Relaxed structures from a DFT study of P on Si's site in ZrSiO4 (I41/amd)

They can include metastable forms and reference structures, such as a clean host or a free molecule. Learned potentials proposed many of the starting structures, and made any amorphous part.

A periodic cell (O64PSi15Zr16, charge +1), relaxed in r2SCAN:
96
Lattice="6.6226 -6.6226 5.988 6.6226 6.6226 5.988 -6.6226 -6.6226 5.988" pbc="T T T"
O -1.217 -1.659 2.668
O 1.218 -1.658 2.667
Si 0 -1.654 3.746
Zr 3.35 1.655 3.726
O 3.313 -2.877 4.166
O 3.308 -0.431 4.167
O 0.001 -2.871 4.82
O -0.001 -0.418 4.803
Zr 0 -4.968 5.241
Si 3.312 -1.655 5.239
O 2.091 1.655 5.629
O -4.551 -4.967 5.678
O -2.097 -4.966 5.658
O 2.097 -4.968 5.658
O 4.551 -4.965 5.679
O 4.532 1.656 5.658
O 2.091 -1.654 6.313
O 4.536 -1.661 6.313
Si -3.313 -4.967 6.733
Si 3.313 -4.967 6.733
Zr 0.001 -1.662 6.741
Si 3.303 1.656 6.723
Zr 6.623 -1.616 6.754
Zr 6.622 4.928 6.752
O 0 -6.189 7.163
O 6.621 -6.147 7.243
O 6.625 -3.784 7.25
O 0 -3.747 7.163
O 6.623 0.441 7.159
O 6.624 2.871 7.16
O -3.306 -6.185 7.81
O 3.307 -6.185 7.811
O -3.308 -3.75 7.812
O 3.307 -3.749 7.812
O 3.3 0.437 7.798
O 3.301 2.873 7.799
Zr -3.305 -8.283 8.236
Zr 3.306 -8.283 8.233
Si 0 -4.968 8.228
P 6.623 -4.967 8.234
Zr 3.306 -1.651 8.235
Si 6.623 1.655 8.239
O -1.218 -8.291 8.669
O 1.218 -8.291 8.669
O 5.405 -1.651 8.656
O -1.218 -1.646 8.669
O 1.218 -1.645 8.669
O 7.841 -1.65 8.657
O 5.441 -4.969 9.222
O 7.804 -4.973 9.222
O -1.214 -4.967 9.309
O 1.215 -4.967 9.309
O 5.402 1.655 9.304
O 7.844 1.655 9.305
Si 0 -8.288 9.745
Zr 3.272 -4.968 9.714
Si 6.623 -1.658 9.735
Si 0 -1.648 9.745
Zr 3.317 1.655 9.726
Zr 9.93 1.655 9.727
O 3.31 -9.5 10.154
O 3.317 -7.054 10.155
O 3.316 -2.881 10.155
O 9.929 -2.881 10.154
O 3.309 -0.434 10.155
O 9.938 -0.435 10.155
O 0 -9.5 10.839
O 0 -7.059 10.81
O 0 -2.877 10.81
O 6.623 -2.896 10.788
O 0 -0.435 10.838
O 6.622 -0.443 10.81
Zr 0 -11.59 11.193
Si 3.311 -8.278 11.228
Zr 0 -4.968 11.229
Si 3.311 -1.656 11.228
Si 9.935 -1.656 11.228
Zr 6.624 -4.968 11.261
O 2.092 -4.967 11.646
O 4.533 -4.967 11.617
O 2.087 -8.283 12.301
O 4.533 -8.277 12.301
O 2.088 -1.651 12.302
O 4.533 -1.66 12.301
O 8.713 -1.659 12.301
O 11.159 -1.651 12.301
Si 3.32 -4.967 12.711
Zr 6.624 -1.652 12.73
O 6.623 -6.183 13.145
O 6.623 -3.753 13.145
O 3.323 -6.186 13.787
O 3.322 -3.749 13.787
Zr 3.316 -8.274 14.223
Si 6.623 -4.968 14.221
O 5.408 -4.968 15.298
O 7.838 -4.968 15.298

A periodic cell (O64PSi15Zr16, charge -1), relaxed in r2SCAN:
96
Lattice="6.6226 -6.6226 5.988 6.6226 6.6226 5.988 -6.6226 -6.6226 5.988" pbc="T T T"
O -1.205 -1.653 2.658
O 1.232 -1.649 2.672
Si 0.006 -1.659 3.738
Zr 3.394 1.656 3.78
O 3.317 -2.875 4.183
O 3.332 -0.439 4.189
O -0.017 -2.886 4.807
O 0.031 -0.46 4.817
Zr -0.1 -4.967 5.275
Si 3.321 -1.661 5.256
O -4.542 -4.966 5.453
O 2.087 1.657 5.619
O -2.195 -4.966 5.702
O 2.072 -4.966 5.684
O 4.525 -4.966 5.655
O 4.538 1.657 5.682
O 2.098 -1.667 6.318
O 4.549 -1.668 6.317
Si 3.311 -4.966 6.746
Zr 6.633 -1.654 6.746
Zr 0.003 -1.641 6.728
Si 3.276 1.656 6.72
Zr 6.634 4.966 6.748
Si -3.517 -4.967 6.786
O -0.019 -6.188 7.17
O 6.742 -6.148 7.165
O 6.741 -3.785 7.166
O -0.019 -3.744 7.17
O 6.621 0.433 7.176
O 6.621 2.88 7.176
O -3.18 -6.22 7.834
O 3.319 -6.197 7.799
P 7.611 -4.966 7.766
O -3.179 -3.713 7.833
O 3.319 -3.736 7.799
O 3.292 0.429 7.786
O 3.292 2.884 7.786
Zr -3.289 -8.27 8.241
Zr 3.317 -8.262 8.244
Si 0.014 -4.966 8.242
Zr 3.315 -1.671 8.241
Si 6.607 1.657 8.246
O 5.418 -1.657 8.646
O -1.212 -8.286 8.666
O 1.223 -8.28 8.661
O 1.223 -1.652 8.661
O 7.854 -1.661 8.659
O -1.213 -1.646 8.666
O -1.188 -4.967 9.342
O 1.227 -4.966 9.304
O 7.844 -4.967 9.305
O 5.38 1.655 9.309
O 7.809 1.656 9.332
O 5.332 -4.967 9.471
Si 0.007 -8.274 9.731
Si 0.007 -1.658 9.73
Si 6.629 -1.652 9.727
Zr 3.293 1.657 9.708
Zr 3.425 -4.966 9.758
Zr 9.876 1.657 9.751
O 3.334 -9.49 10.136
O 3.335 -0.443 10.136
O 3.295 -7.068 10.165
O 3.296 -2.864 10.164
O 9.953 -2.871 10.177
O 9.939 -0.434 10.171
O -0.016 -9.498 10.797
O 0.009 -7.066 10.816
O 0.009 -2.865 10.816
O 6.654 -2.852 10.804
O -0.015 -0.435 10.798
O 6.607 -0.425 10.795
Zr -0.052 -11.589 11.098
Zr 6.504 -4.968 11.108
Si 3.319 -8.287 11.227
Zr 0.034 -4.965 11.22
Si 3.32 -1.645 11.227
Si 9.943 -1.648 11.243
O 2.058 -4.966 11.685
O 4.499 -4.966 11.764
O 2.097 -8.322 12.299
O 4.537 -8.254 12.298
O 4.538 -1.679 12.298
O 2.097 -1.611 12.298
O 8.722 -1.644 12.307
O 11.171 -1.641 12.305
Zr 6.626 -1.667 12.715
Si 3.252 -4.966 12.771
O 6.583 -6.204 13.122
O 6.583 -3.728 13.122
O 3.241 -6.192 13.832
O 3.242 -3.741 13.832
Zr 3.335 -8.285 14.23
Si 6.574 -4.966 14.152
O 5.358 -4.966 15.248
O 7.793 -4.965 15.217

A periodic cell (O64PSi15Zr16, charge -2, atomic moments summing to 0.8 μB), relaxed in r2SCAN:
96
Lattice="6.6226 -6.6226 5.988 6.6226 6.6226 5.988 -6.6226 -6.6226 5.988" pbc="T T T"
O -1.211 -1.651 2.668
O 1.237 -1.648 2.678
Si 0.007 -1.657 3.737
Zr 3.394 1.656 3.78
O 3.309 -2.875 4.179
O 3.324 -0.44 4.186
O -0.015 -2.885 4.805
O 0.033 -0.456 4.814
Zr -0.099 -4.966 5.278
Si 3.313 -1.661 5.252
O -4.535 -4.962 5.455
O 2.079 1.657 5.624
O -2.195 -4.965 5.703
O 2.067 -4.965 5.688
O 4.513 -4.964 5.652
O 4.53 1.659 5.678
O 2.091 -1.668 6.315
O 4.529 -1.667 6.317
Si 3.308 -4.965 6.747
Zr 6.635 -1.659 6.742
Zr 0.001 -1.643 6.729
Si 3.273 1.657 6.717
Zr 6.636 4.967 6.743
Si -3.515 -4.966 6.788
O -0.02 -6.185 7.173
O 6.741 -6.14 7.166
O 6.74 -3.796 7.172
O -0.02 -3.747 7.174
O 6.612 0.44 7.177
O 6.614 2.873 7.181
O -3.165 -6.217 7.833
O 3.316 -6.195 7.799
P 7.616 -4.969 7.766
O -3.164 -3.718 7.837
O 3.315 -3.738 7.802
O 3.289 0.432 7.785
O 3.289 2.88 7.786
Zr -3.291 -8.267 8.234
Zr 3.323 -8.263 8.235
Si 0.016 -4.966 8.247
Zr 3.322 -1.67 8.232
Si 6.601 1.655 8.248
O -1.209 -8.284 8.667
O 1.23 -8.278 8.66
O 5.411 -1.656 8.659
O 7.859 -1.658 8.667
O -1.21 -1.645 8.667
O 1.229 -1.65 8.661
O -1.183 -4.969 9.348
O 1.233 -4.966 9.303
O 7.843 -4.969 9.307
O 5.377 1.655 9.316
O 7.806 1.655 9.333
O 5.327 -4.968 9.476
Si 0.012 -8.27 9.73
Si 0.01 -1.657 9.729
Si 6.63 -1.652 9.727
Zr 3.292 1.657 9.712
Zr 3.423 -4.967 9.761
Zr 9.875 1.656 9.751
O 3.338 -9.49 10.129
O 3.336 -0.442 10.132
O 3.295 -7.068 10.164
O 3.296 -2.864 10.16
O 9.946 -2.87 10.172
O 9.933 -0.433 10.17
O -0.012 -9.498 10.785
O 0.017 -7.058 10.805
O 0.014 -2.87 10.804
O 6.656 -2.855 10.801
O -0.014 -0.433 10.791
O 6.609 -0.425 10.796
Zr -0.053 -11.586 11.114
Zr 6.505 -4.967 11.11
Si 3.323 -8.29 11.223
Zr 0.03 -4.965 11.236
Si 3.324 -1.646 11.224
Si 9.937 -1.65 11.239
O 2.068 -4.965 11.684
O 4.502 -4.965 11.766
O 2.114 -8.33 12.3
O 4.541 -8.253 12.291
O 4.541 -1.682 12.291
O 2.112 -1.611 12.299
O 8.717 -1.644 12.304
O 11.153 -1.646 12.304
Zr 6.624 -1.666 12.716
Si 3.256 -4.966 12.773
O 6.581 -6.2 13.122
O 6.582 -3.732 13.124
O 3.245 -6.19 13.831
O 3.247 -3.743 13.834
Zr 3.331 -8.288 14.223
Si 6.573 -4.967 14.157
O 7.797 -4.967 15.215
O 5.357 -4.967 15.25

A periodic cell (O64PSi15Zr16, atomic moments summing to 0.8 μB), relaxed in r2SCAN:
96
Lattice="6.6226 -6.6226 5.988 6.6226 6.6226 5.988 -6.6226 -6.6226 5.988" pbc="T T T"
O -1.22 -1.66 2.675
O 1.22 -1.658 2.676
Si 0 -1.653 3.747
Zr 3.346 1.655 3.728
O 3.311 -2.879 4.167
O 3.307 -0.444 4.164
O 0.001 -2.871 4.818
O 0 -0.417 4.803
Zr 0.001 -4.968 5.238
Si 3.308 -1.66 5.241
O 2.085 1.656 5.64
O -4.551 -4.967 5.678
O -2.096 -4.966 5.661
O 2.097 -4.967 5.66
O 4.552 -4.966 5.677
O 4.532 1.657 5.664
O 2.086 -1.658 6.312
O 4.526 -1.663 6.315
Si -3.314 -4.967 6.733
Si 3.316 -4.967 6.732
Zr -0.001 -1.659 6.742
Si 3.304 1.655 6.724
Zr 6.623 -1.624 6.753
Zr 6.624 4.933 6.753
O 0.001 -6.185 7.161
O 6.622 -6.141 7.244
O 6.624 -3.794 7.248
O 0.001 -3.749 7.162
O 6.622 0.445 7.158
O 6.623 2.867 7.161
O -3.306 -6.188 7.804
O 3.307 -6.187 7.803
O -3.307 -3.748 7.805
O 3.308 -3.749 7.805
O 3.299 0.437 7.798
O 3.299 2.872 7.799
Zr -3.311 -8.281 8.23
Zr 3.312 -8.28 8.235
Si 0 -4.967 8.231
P 6.623 -4.969 8.234
Zr 3.311 -1.655 8.232
Si 6.623 1.655 8.237
O -1.217 -8.29 8.67
O 1.218 -8.29 8.669
O 5.403 -1.65 8.664
O -1.218 -1.643 8.67
O 1.218 -1.643 8.669
O 7.842 -1.649 8.664
O 5.45 -4.969 9.222
O 7.796 -4.971 9.223
O -1.21 -4.968 9.309
O 1.212 -4.968 9.308
O 5.404 1.653 9.306
O 7.841 1.653 9.306
Si 0.001 -8.286 9.744
Zr 3.28 -4.967 9.718
Si 6.623 -1.659 9.736
Si 0 -1.648 9.743
Zr 3.316 1.655 9.726
Zr 9.929 1.655 9.723
O 3.311 -9.503 10.155
O 3.316 -7.065 10.153
O 3.316 -2.868 10.151
O 9.928 -2.868 10.151
O 3.312 -0.432 10.156
O 9.934 -0.431 10.157
O 0 -9.505 10.827
O 0.001 -7.058 10.805
O 0 -2.876 10.804
O 6.624 -2.897 10.788
O 0 -0.431 10.829
O 6.623 -0.442 10.808
Zr 0.001 -11.59 11.194
Si 3.315 -8.282 11.228
Zr 0 -4.966 11.227
Si 3.315 -1.653 11.229
Si 9.931 -1.653 11.228
Zr 6.621 -4.968 11.264
O 4.537 -4.966 11.628
O 2.09 -4.966 11.652
O 2.098 -8.285 12.303
O 4.537 -8.281 12.299
O 2.097 -1.652 12.303
O 4.537 -1.657 12.299
O 8.71 -1.657 12.301
O 11.147 -1.653 12.303
Si 3.32 -4.967 12.712
Zr 6.621 -1.652 12.729
O 6.623 -6.181 13.146
O 6.623 -3.753 13.148
O 3.324 -6.185 13.785
O 3.324 -3.75 13.787
Zr 3.313 -8.276 14.221
Si 6.623 -4.968 14.222
O 5.41 -4.968 15.298
O 7.836 -4.968 15.298

A periodic cell (O64PSi15Zr16, charge -2, atomic moments summing to 0.7 μB), relaxed in r2SCAN:
96
Lattice="6.6226 -6.6226 5.988 6.6226 6.6226 5.988 -6.6226 -6.6226 5.988" pbc="T T T"
O -1.224 -1.617 2.671
O 1.215 -1.642 2.706
O 1.308 1.285 3.455
Si -0.02 -1.655 3.759
Zr 3.357 1.641 3.806
O 3.293 -2.88 4.189
O 3.372 -0.456 4.191
O -0.044 -2.895 4.812
O -0.049 -0.49 4.873
Zr -0.132 -4.962 5.278
Si 3.298 -1.664 5.257
O -4.574 -4.921 5.499
O 4.457 -5.003 5.62
O 2.026 -4.957 5.695
O -2.229 -4.941 5.715
O 2.084 1.683 5.689
O 4.535 1.675 5.699
O 2.067 -1.653 6.314
O 4.511 -1.642 6.324
Si 3.278 -4.957 6.74
Zr 6.596 -1.67 6.694
Zr -0.029 -1.634 6.749
Si -3.568 -4.912 6.824
Si 3.293 1.677 6.753
Zr 6.626 5.062 6.773
O 6.491 -3.725 6.919
O -0.038 -6.171 7.159
O 6.773 -6.085 7.186
O -0.042 -3.728 7.182
O 6.596 0.469 7.169
O 6.607 2.926 7.191
O -3.249 -6.201 7.818
O 3.313 -6.177 7.806
O 3.309 -3.72 7.788
O 3.297 0.446 7.812
O 3.309 2.905 7.813
P 7.484 -4.808 7.938
O -3.136 -3.691 7.861
Zr -3.313 -8.243 8.24
Zr 3.305 -8.244 8.246
Si 0.003 -4.957 8.248
Zr 3.3 -1.652 8.242
Si 6.587 1.686 8.243
O -1.226 -8.226 8.627
O 1.216 -8.206 8.631
O 7.818 -1.667 8.621
O -1.232 -1.613 8.684
O 1.203 -1.627 8.672
O 5.383 -1.649 8.654
O -1.191 -4.979 9.349
O 1.23 -4.946 9.295
O 5.362 1.669 9.318
O 7.789 1.668 9.332
O 5.361 -4.948 9.471
Si -0.007 -8.209 9.69
Si 6.611 -1.662 9.708
Si -0.012 -1.623 9.75
Zr 3.269 1.676 9.747
Zr 9.86 1.659 9.742
Zr 3.445 -4.946 9.751
O 3.32 -9.464 10.137
O 3.287 -7.043 10.173
O 3.281 -2.851 10.16
O 9.918 -2.868 10.186
O 3.3 -0.427 10.15
O 9.896 -0.437 10.159
O -0.024 -9.457 10.695
O -0.002 -7.026 10.801
O 6.673 -2.861 10.79
O -0.006 -2.837 10.823
O -0.033 -0.403 10.819
O 6.594 -0.432 10.782
Zr -0.075 -11.527 11.15
Zr 6.55 -4.989 11.123
Si 3.302 -8.266 11.23
Zr 0.023 -4.927 11.231
Si 3.298 -1.636 11.229
Si 9.926 -1.642 11.242
O 2.059 -4.939 11.678
O 4.505 -4.959 11.757
O 2.076 -8.321 12.29
O 4.509 -8.243 12.314
O 4.527 -1.673 12.283
O 2.086 -1.613 12.309
O 8.712 -1.629 12.311
O 11.153 -1.618 12.306
Zr 6.613 -1.656 12.698
Si 3.255 -4.95 12.763
O 6.582 -6.184 13.138
O 6.582 -3.707 13.136
O 3.225 -6.179 13.821
O 3.242 -3.726 13.827
Zr 3.307 -8.285 14.234
Si 6.571 -4.944 14.173
O 5.342 -4.951 15.246
O 7.798 -4.946 15.226

A periodic cell (O168PSi41Zr42, charge +1), relaxed in r2SCAN:
252
Lattice="-13.2452 0 5.988 -6.6226 -13.2452 0 3.3113 3.3113 14.9701" pbc="T T T"
O -4.538 -8.285 0.33
Si -3.311 -4.967 0.748
O -6.624 -12.767 1.26
O -6.624 -10.412 1.261
O -9.937 -12.805 1.823
O -3.314 -6.187 1.821
O -3.308 -3.747 1.821
P -6.624 -11.589 2.245
Zr -3.318 -1.661 2.247
Si -6.622 -4.955 2.25
O -7.841 -8.276 2.667
O -5.406 -8.276 2.668
O -5.404 -1.651 2.672
O -1.216 -1.656 2.669
O -7.801 -11.59 3.23
O -5.446 -11.591 3.23
O -12.034 -11.588 3.315
O -7.842 -4.965 3.32
O -5.403 -4.965 3.32
Zr -9.982 -11.589 3.726
Si -6.624 -8.282 3.745
Zr -9.935 -4.966 3.744
Zr -3.311 -4.966 3.744
Si -6.625 -1.654 3.743
O -9.927 -9.504 4.16
O -9.936 -7.062 4.163
O -3.311 -7.063 4.162
O -9.937 -2.873 4.171
O -3.31 -2.87 4.163
O -3.304 -0.429 4.161
O -13.249 -9.503 4.815
O -6.623 -9.52 4.798
O -13.248 -7.064 4.815
O -6.623 -7.068 4.821
O -6.625 -2.874 4.816
O -6.625 -0.434 4.816
O 0 -0.415 4.801
Zr -13.254 -11.591 5.242
Si -9.933 -8.282 5.235
Zr -13.245 -4.978 5.234
Zr -6.622 -4.965 5.243
Si -9.937 -1.654 5.244
Si -3.309 -1.651 5.236
Zr -6.621 -11.59 5.284
O -8.713 -11.589 5.625
O -17.801 -11.59 5.679
O -15.35 -11.59 5.659
O -11.153 -11.589 5.653
O -11.155 -4.969 5.664
O -8.715 -4.97 5.663
O -4.53 -4.967 5.662
O -2.093 -4.965 5.662
O -15.341 -8.281 6.315
O -11.152 -8.284 6.308
O -8.711 -8.283 6.306
O -4.535 -8.283 6.305
O -8.718 -1.654 6.317
O -4.529 -1.651 6.308
O -2.088 -1.65 6.307
O -11.159 -1.649 6.319
Si -16.565 -11.59 6.734
Si -9.926 -11.59 6.719
Zr -13.245 -8.28 6.735
Zr -6.624 -8.27 6.742
Si -9.934 -4.97 6.736
Si -3.311 -4.966 6.737
Zr -6.621 -1.661 6.736
Zr -13.245 -1.704 6.754
O -13.246 -10.373 7.157
O -6.619 -10.375 7.158
O -13.246 -6.191 7.16
O -6.62 -6.187 7.163
O -13.245 -3.755 7.165
O -6.621 -3.748 7.161
O -6.623 0.436 7.157
O 0.004 0.442 7.158
O -16.558 -10.373 7.811
O -9.92 -10.373 7.794
O -9.933 -6.189 7.808
O -3.313 -6.188 7.807
O -9.937 -3.749 7.808
O -3.31 -3.746 7.808
O -9.934 0.439 7.812
O -3.297 0.438 7.794
Si -13.234 -11.591 8.229
Zr -16.55 -8.272 8.233
Zr -9.933 -8.279 8.232
Zr -3.312 -8.277 8.225
Si -13.245 -4.979 8.239
Si -6.62 -4.966 8.236
Zr -9.926 -1.663 8.234
Zr -3.31 -1.657 8.232
Si 0.005 1.656 8.241
O -14.464 -8.284 8.658
O -12.025 -8.282 8.653
O -7.841 -8.28 8.655
O -5.404 -8.28 8.655
O -12.028 -1.656 8.656
O -7.84 -1.653 8.66
O -5.401 -1.654 8.655
O -1.218 -1.654 8.657
O -14.457 -11.59 9.303
O -12.019 -11.59 9.302
O -14.465 -4.969 9.308
O -12.025 -4.968 9.308
O -7.841 -4.966 9.306
O -5.402 -4.966 9.31
O -1.215 1.656 9.307
O 1.223 1.657 9.311
Zr -16.509 -11.59 9.714
Si -13.242 -8.281 9.729
Si -6.623 -8.278 9.73
Zr -9.93 -4.971 9.731
Zr -3.312 -4.966 9.732
Si -13.245 -1.652 9.734
Si -6.619 -1.655 9.731
Si 0.001 -1.655 9.732
Zr -3.303 1.656 9.728
O -16.563 -9.504 10.149
O -9.934 -9.5 10.15
O -9.94 -0.43 10.15
O -3.31 -0.434 10.149
O -9.935 -7.06 10.154
O -3.313 -7.06 10.153
O -9.934 -2.871 10.151
O -3.311 -2.876 10.159
O -13.243 -9.501 10.801
O -6.621 -9.497 10.804
O -13.244 -7.061 10.801
O -6.622 -7.06 10.805
O -13.245 -2.866 10.81
O -6.619 -2.873 10.805
O -6.62 -0.433 10.802
O 0.003 -0.435 10.805
Si -16.558 -8.282 11.223
Si -9.936 -8.281 11.225
Si -3.314 -8.28 11.218
Zr -13.245 -4.97 11.231
Zr -6.622 -4.966 11.228
Si -9.935 -1.652 11.225
Si -3.311 -1.652 11.226
Zr -6.609 1.655 11.235
Zr 0.003 1.655 11.236
O -17.776 -11.59 11.614
O -15.337 -11.589 11.64
O -11.153 -4.964 11.651
O -8.713 -4.966 11.653
O -4.529 -4.979 11.666
O -2.095 -4.978 11.667
O -4.525 1.658 11.652
O -2.086 1.66 11.653
O 2.095 1.668 11.667
O -15.339 -8.282 12.296
O -11.154 -8.281 12.299
O -8.715 -8.28 12.297
O -4.528 -8.281 12.302
O -11.156 -1.651 12.295
O -8.716 -1.652 12.297
O -4.529 -1.651 12.301
O -2.093 -1.651 12.301
Si -16.562 -11.589 12.709
Zr -13.244 -8.277 12.723
Zr -6.632 -8.277 12.718
Si -9.934 -4.965 12.724
Si -3.312 -4.973 12.741
Zr -13.244 -1.663 12.733
Zr -6.622 -1.655 12.725
Zr 0 -1.656 12.726
Si -3.305 1.661 12.724
O -13.246 -10.371 13.149
O -13.249 -6.186 13.149
O -6.622 0.438 13.148
O -6.617 -10.366 13.156
O -6.619 -6.189 13.154
O -13.247 -3.747 13.151
O -6.619 -3.748 13.151
O 0.004 0.438 13.155
O -16.568 -10.372 13.783
O -9.93 -10.367 13.799
O -9.932 -6.184 13.798
O -3.312 -6.188 13.835
O -9.934 -3.744 13.796
O -3.311 -3.747 13.809
O -9.944 0.439 13.784
O -3.308 0.442 13.797
Zr -9.938 -8.275 14.217
Zr -3.315 -8.278 14.177
Si -13.248 -4.968 14.223
Si -6.62 -4.967 14.225
Zr -9.933 -1.654 14.221
Zr -3.312 -1.643 14.216
Si -6.623 1.656 14.223
Si 0.004 1.658 14.227
O -14.466 -8.28 14.644
O -12.027 -8.277 14.647
O -7.835 -8.276 14.639
O -12.026 -1.654 14.645
O -7.841 -1.651 14.644
O -5.401 -1.652 14.647
O -1.22 -1.655 14.647
O -5.383 -8.277 14.662
O -14.467 -4.968 15.298
O -12.028 -4.968 15.294
O -7.839 -4.965 15.298
O -5.398 -4.973 15.3
O -7.845 1.655 15.294
O -5.404 1.657 15.296
O -1.215 1.658 15.3
O 1.226 1.663 15.302
Si -13.248 -8.278 15.719
Si -6.621 -8.277 15.715
Zr -9.938 -4.962 15.717
Zr -3.312 -4.918 15.735
Si -6.622 -1.651 15.718
Zr -9.932 1.656 15.719
Zr -3.314 1.66 15.719
O -16.557 -9.499 16.137
O -9.935 -9.495 16.142
O -9.935 -7.056 16.141
O -9.933 -2.872 16.142
O -3.311 -2.867 16.147
O -9.933 -0.431 16.144
O -3.31 -0.431 16.143
O -13.249 -9.497 16.794
O -13.25 -7.06 16.794
O -6.626 -7.06 16.793
O -13.247 -2.874 16.794
O -6.62 -2.873 16.79
O -6.626 -0.434 16.794
Si -9.945 -8.275 17.211
Zr -13.247 -4.966 17.215
Zr -6.631 -4.958 17.215
Si -9.934 -1.654 17.214
Zr -6.624 1.656 17.217
O -11.157 -4.97 17.64
O -8.717 -4.971 17.641
O -4.533 1.658 17.642
O -8.715 1.668 17.654
O -15.345 -8.281 18.29
O -11.159 -8.278 18.289
O -11.152 -1.655 18.29
O -8.715 -1.656 18.289
Zr -13.245 -8.278 18.705
Si -9.938 -4.972 18.712
Si -9.932 1.663 18.729
O -13.252 -6.191 19.142
O -13.249 -3.75 19.14
O -6.628 2.879 19.144
O -9.933 0.438 19.797
O -9.933 2.876 19.823
Si -13.25 -4.969 20.213
O -12.024 -1.656 20.635
